Lu3Ni2O6 (I4/mmm)

Lu3Ni2O6 was modelled from La3Ni2O6 (I4/mmm) by replacing La by Lu.

The geometry is from PBEsol (420 eV cutoff) under symmetry constraints. Single-point runs followed with the hybrid HSE06. Values from the machine-learned potential PET-OMat-S and r2SCAN follow a separate relaxation.

Computing times, on virtual CPUs of a shared AMD EPYC server
Method | k-points | One run
PBEsol | 7×7×7 | 59 s on 1 CPU
r2SCAN | 7×7×7 | 36 s on 1 CPU
HSE06 | 7×7×7 | 2.3 min on 12 CPUs
PET-OMat-S | n/a | under 1 s on 1 CPU
PBEsol+DMFT (w2dynamics) | 10×10×10 | not given
One run is the wall time to compute the 11-atom cell from scratch, at fixed geometry with those k-points, plus any analysis of its bands, orbitals and charges, which differs between methods. DMFT's k-points and times are for primitive cells, which can have fewer atoms, and one run covers its bands and all the iterations of its loop.

A machine-learned potential finds that this structure, once disturbed, distorts and gains at least 63 meV per atom. The properties listed below are for a state with no moment on Ni. HSE06 tends to make a metal's bands too wide and its moments too large, so a GGA is often nearer to measurement. The density of states is a broadened average over interpolated bands, and can be 20% or more from the value at the Fermi level itself.

data_Lu3Ni2O6
_symmetry_space_group_name_H-M 'I4/mmm'
_symmetry_Int_Tables_number 139
_cell_length_a 3.755
_cell_length_b 3.755
_cell_length_c 17.466
_cell_angle_alpha 90
_cell_angle_beta 90
_cell_angle_gamma 90
loop_
_atom_site_label
_atom_site_fract_x
_atom_site_fract_y
_atom_site_fract_z
O1 0 0.5 0.25
O2 0 0.5 0.0846
Ni1 0 0 0.4223
Lu1 0 0 0
Lu2 0 0 0.187

Formation energy (eV/atom): PBEsol gives −2.552, r2SCAN gives −2.760
Volume per atom (Å³): PBEsol gives 11.20, PET-OMat-S gives 11.54, r2SCAN gives 11.35
Density of states within 0.4 eV of E_F (states/eV per atom): PBEsol gives 0.28, HSE06 gives 0.14, r2SCAN gives 0.16
Highest phonon at Γ (cm⁻¹): PBEsol gives 649, PET-OMat-S gives 661, r2SCAN gives 659

It has no band gap in PBEsol, and the states at the Fermi level are mainly Ni d. It has none in HSE06 either. Dynamical mean-field theory (PBEsol+DMFT in w2dynamics; U = 8.9 eV and J = 0.93 eV on Ni d; a static U of 8 eV on O p; no 4f states) describes the paramagnet at 600 K. Such results depend on U and J, and some true Mott insulators stay metals. The paramagnet is a Fermi liquid. It has a mass enhancement of 2.5 and no large unscreened d moment.

At 0 K, PBEsol finds almost no stiffness against one strain.